Relaxed structures: CdZnS2

In CdZnS2, every S atom was replaced by Se or Te. Each began in the structure of CdZnS2, and the atoms and the lattice relaxed within its symmetry.

CdZnS2 (P3m1), relaxed in PBE+D3(BJ) (SIESTA):
{"group": "P3m1", "cell": {"a": 3.971, "c": 6.58}, "sites": [["Cd", "1c", "2/3", "1/3", 0.007], ["S", "1a", 0, 0, 0.8556], ["S", "1c", "2/3", "1/3", 0.3917], ["Zn", "1a", 0, 0, 0.4997]]}

CdZnSe2 (P3m1), relaxed in PBE+D3(BJ) (SIESTA):
{"group": "P3m1", "cell": {"a": 4.171, "c": 6.896}, "sites": [["Cd", "1c", "2/3", "1/3", 0.0067], ["Se", "1a", 0, 0, 0.8573], ["Se", "1c", "2/3", "1/3", 0.3911], ["Zn", "1a", 0, 0, 0.4989]]}

CdZnTe2 (P3m1), relaxed in PBE+D3(BJ) (SIESTA):
{"group": "P3m1", "cell": {"a": 4.468, "c": 7.373}, "sites": [["Cd", "1c", "2/3", "1/3", 0.0069], ["Te", "1a", 0, 0, 0.86], ["Te", "1c", "2/3", "1/3", 0.3891], ["Zn", "1a", 0, 0, 0.498]]}

CdZnSe2 (P3m1), held on the lattice of CdZnS2, relaxed in LDA (GPAW):
{"group": "P3m1", "cell": {"a": 3.88, "c": 6.449}, "sites": [["Cd", "1c", "2/3", "1/3", 0.0123], ["Se", "1a", 0, 0, 0.8524], ["Se", "1c", "2/3", "1/3", 0.394], ["Zn", "1a", 0, 0, 0.4952]]}

CdZnSe2 (P3m1), held on the lattice of CdZnS2, relaxed in PBE+D3(BJ) (SIESTA):
{"group": "P3m1", "cell": {"a": 3.971, "c": 6.579}, "sites": [["Cd", "1c", "2/3", "1/3", 0.0113], ["Se", "1a", 0, 0, 0.8541], ["Se", "1c", "2/3", "1/3", 0.3936], ["Zn", "1a", 0, 0, 0.495]]}
